Relaxed structures: SnGe5Si2

A uniaxial stress strained SnGe5Si2 along [0001]. Positive strain is tensile. Indices refer to the conventional cell of the ordered crystal (P3m1). The atoms and the rest of the lattice relaxed, so that the only stress is the imposed one.

SnGe5Si2 (P3m1), relaxed in r2SCAN (VASP):
{"group": "P3m1", "cell": {"a": 4.036, "c": 13.315}, "sites": [["Ge", "1a", 0, 0, 0.3936], ["Ge", "1a", 0, 0, 0.9151], ["Ge", "1b", "1/3", "2/3", 0.3318], ["Ge", "1c", "2/3", "1/3", 0.6694], ["Ge", "1c", "2/3", "1/3", 0.8538], ["Si", "1a", 0, 0, 0.0956], ["Si", "1b", "1/3", "2/3", 0.1492], ["Sn", "1a", 0, 0, 0.5914]]}

SnGe5Si2 (P3m1), relaxed in r2SCAN+D3(BJ) (VASP):
{"group": "P3m1", "cell": {"a": 4.022, "c": 13.276}, "sites": [["Ge", "1a", 0, 0, 0.3937], ["Ge", "1a", 0, 0, 0.915], ["Ge", "1b", "1/3", "2/3", 0.3319], ["Ge", "1c", "2/3", "1/3", 0.6696], ["Ge", "1c", "2/3", "1/3", 0.8538], ["Si", "1a", 0, 0, 0.0956], ["Si", "1b", "1/3", "2/3", 0.1491], ["Sn", "1a", 0, 0, 0.5914]]}

SnGe5Si2 (P3m1), -0.5% uniaxial strain along [0001], relaxed in r2SCAN (VASP):
{"group": "P3m1", "cell": {"a": 4.039, "c": 13.248}, "sites": [["Ge", "1a", 0, 0, 0.3935], ["Ge", "1a", 0, 0, 0.9149], ["Ge", "1b", "1/3", "2/3", 0.332], ["Ge", "1c", "2/3", "1/3", 0.6692], ["Ge", "1c", "2/3", "1/3", 0.854], ["Si", "1a", 0, 0, 0.0958], ["Si", "1b", "1/3", "2/3", 0.149], ["Sn", "1a", 0, 0, 0.5916]]}

SnGe5Si2 (P3m1), -0.5% uniaxial strain along [0001], relaxed in PBEsol (VASP):
{"group": "P3m1", "cell": {"a": 4.031, "c": 13.22}, "sites": [["Ge", "1a", 0, 0, 0.3926], ["Ge", "1a", 0, 0, 0.9156], ["Ge", "1b", "1/3", "2/3", 0.3315], ["Ge", "1c", "2/3", "1/3", 0.6699], ["Ge", "1c", "2/3", "1/3", 0.8548], ["Si", "1a", 0, 0, 0.0966], ["Si", "1b", "1/3", "2/3", 0.1485], ["Sn", "1a", 0, 0, 0.5905]]}

SnGe5Si2 (P3m1), -0.5% uniaxial strain along [0001], relaxed in r2SCAN+D3(BJ) (VASP):
{"group": "P3m1", "cell": {"a": 4.025, "c": 13.209}, "sites": [["Ge", "1a", 0, 0, 0.3935], ["Ge", "1a", 0, 0, 0.9148], ["Ge", "1b", "1/3", "2/3", 0.3321], ["Ge", "1c", "2/3", "1/3", 0.6693], ["Ge", "1c", "2/3", "1/3", 0.854], ["Si", "1a", 0, 0, 0.0958], ["Si", "1b", "1/3", "2/3", 0.1489], ["Sn", "1a", 0, 0, 0.5915]]}

SnGe5Si2 (P3m1), -1% uniaxial strain along [0001], relaxed in r2SCAN (VASP):
{"group": "P3m1", "cell": {"a": 4.042, "c": 13.182}, "sites": [["Ge", "1a", 0, 0, 0.3933], ["Ge", "1a", 0, 0, 0.9148], ["Ge", "1b", "1/3", "2/3", 0.3322], ["Ge", "1c", "2/3", "1/3", 0.669], ["Ge", "1c", "2/3", "1/3", 0.8542], ["Si", "1a", 0, 0, 0.096], ["Si", "1b", "1/3", "2/3", 0.1488], ["Sn", "1a", 0, 0, 0.5917]]}

SnGe5Si2 (P3m1), -1% uniaxial strain along [0001], relaxed in PBEsol (VASP):
{"group": "P3m1", "cell": {"a": 4.034, "c": 13.153}, "sites": [["Ge", "1a", 0, 0, 0.3924], ["Ge", "1a", 0, 0, 0.9154], ["Ge", "1b", "1/3", "2/3", 0.3317], ["Ge", "1c", "2/3", "1/3", 0.6697], ["Ge", "1c", "2/3", "1/3", 0.855], ["Si", "1a", 0, 0, 0.0969], ["Si", "1b", "1/3", "2/3", 0.1482], ["Sn", "1a", 0, 0, 0.5907]]}

SnGe5Si2 (P3m1), -1% uniaxial strain along [0001], relaxed in r2SCAN+D3(BJ) (VASP):
{"group": "P3m1", "cell": {"a": 4.029, "c": 13.143}, "sites": [["Ge", "1a", 0, 0, 0.3934], ["Ge", "1a", 0, 0, 0.9146], ["Ge", "1b", "1/3", "2/3", 0.3323], ["Ge", "1c", "2/3", "1/3", 0.6691], ["Ge", "1c", "2/3", "1/3", 0.8542], ["Si", "1a", 0, 0, 0.096], ["Si", "1b", "1/3", "2/3", 0.1487], ["Sn", "1a", 0, 0, 0.5917]]}

SnGe5Si2 (P3m1), -1.5% uniaxial strain along [0001], relaxed in r2SCAN (VASP):
{"group": "P3m1", "cell": {"a": 4.045, "c": 13.115}, "sites": [["Ge", "1a", 0, 0, 0.3931], ["Ge", "1a", 0, 0, 0.9146], ["Ge", "1b", "1/3", "2/3", 0.3324], ["Ge", "1c", "2/3", "1/3", 0.6687], ["Ge", "1c", "2/3", "1/3", 0.8544], ["Si", "1a", 0, 0, 0.0962], ["Si", "1b", "1/3", "2/3", 0.1486], ["Sn", "1a", 0, 0, 0.5919]]}

SnGe5Si2 (P3m1), -1.5% uniaxial strain along [0001], relaxed in PBEsol (VASP):
{"group": "P3m1", "cell": {"a": 4.038, "c": 13.087}, "sites": [["Ge", "1a", 0, 0, 0.3922], ["Ge", "1a", 0, 0, 0.9152], ["Ge", "1b", "1/3", "2/3", 0.3319], ["Ge", "1c", "2/3", "1/3", 0.6694], ["Ge", "1c", "2/3", "1/3", 0.8552], ["Si", "1a", 0, 0, 0.0971], ["Si", "1b", "1/3", "2/3", 0.148], ["Sn", "1a", 0, 0, 0.5909]]}

SnGe5Si2 (P3m1), -1.5% uniaxial strain along [0001], relaxed in r2SCAN+D3(BJ) (VASP):
{"group": "P3m1", "cell": {"a": 4.032, "c": 13.076}, "sites": [["Ge", "1a", 0, 0, 0.3932], ["Ge", "1a", 0, 0, 0.9144], ["Ge", "1b", "1/3", "2/3", 0.3326], ["Ge", "1c", "2/3", "1/3", 0.6689], ["Ge", "1c", "2/3", "1/3", 0.8544], ["Si", "1a", 0, 0, 0.0962], ["Si", "1b", "1/3", "2/3", 0.1485], ["Sn", "1a", 0, 0, 0.5919]]}

SnGe5Si2 (P3m1), -1.5% uniaxial strain along [0001], other dimensions held, relaxed in r2SCAN (VASP):
{"group": "P3m1", "cell": {"a": 4.036, "c": 13.115}, "sites": [["Ge", "1a", 0, 0, 0.3932], ["Ge", "1a", 0, 0, 0.9147], ["Ge", "1b", "1/3", "2/3", 0.3323], ["Ge", "1c", "2/3", "1/3", 0.6689], ["Ge", "1c", "2/3", "1/3", 0.8544], ["Si", "1a", 0, 0, 0.0962], ["Si", "1b", "1/3", "2/3", 0.1486], ["Sn", "1a", 0, 0, 0.5918]]}

SnGe5Si2 (P3m1), -1.5% uniaxial strain along [0001], other dimensions held, relaxed in PBEsol (VASP):
{"group": "P3m1", "cell": {"a": 4.028, "c": 13.087}, "sites": [["Ge", "1a", 0, 0, 0.3922], ["Ge", "1a", 0, 0, 0.9153], ["Ge", "1b", "1/3", "2/3", 0.3318], ["Ge", "1c", "2/3", "1/3", 0.6696], ["Ge", "1c", "2/3", "1/3", 0.8552], ["Si", "1a", 0, 0, 0.0971], ["Si", "1b", "1/3", "2/3", 0.148], ["Sn", "1a", 0, 0, 0.5907]]}

SnGe5Si2 (P3m1), -1.5% uniaxial strain along [0001], other dimensions held, relaxed in r2SCAN+D3(BJ) (VASP):
{"group": "P3m1", "cell": {"a": 4.022, "c": 13.076}, "sites": [["Ge", "1a", 0, 0, 0.3932], ["Ge", "1a", 0, 0, 0.9145], ["Ge", "1b", "1/3", "2/3", 0.3324], ["Ge", "1c", "2/3", "1/3", 0.6691], ["Ge", "1c", "2/3", "1/3", 0.8544], ["Si", "1a", 0, 0, 0.0962], ["Si", "1b", "1/3", "2/3", 0.1485], ["Sn", "1a", 0, 0, 0.5917]]}
